Relaxed structures: C

Sheets with different numbers of (001) layers were taken from layered C, stacked as in the bulk. Each sheet stands free in vacuum, and its atoms and in-plane lattice relaxed.

A sheet of C (Fmmm), 4 layers, relaxed in rev-vdW-DF2 (VASP):
8
Lattice="2.4652 -0.0002 0 -1.2313 2.1357 0 0 0 23.0117" pbc="T T F"
C 2.157 0.178 6.497
C 0.925 0.89 6.497
C 0.309 1.246 9.829
C -0.923 1.958 9.829
C 2.157 0.178 13.182
C 0.925 0.89 13.182
C 0.309 1.246 16.515
C -0.923 1.958 16.515
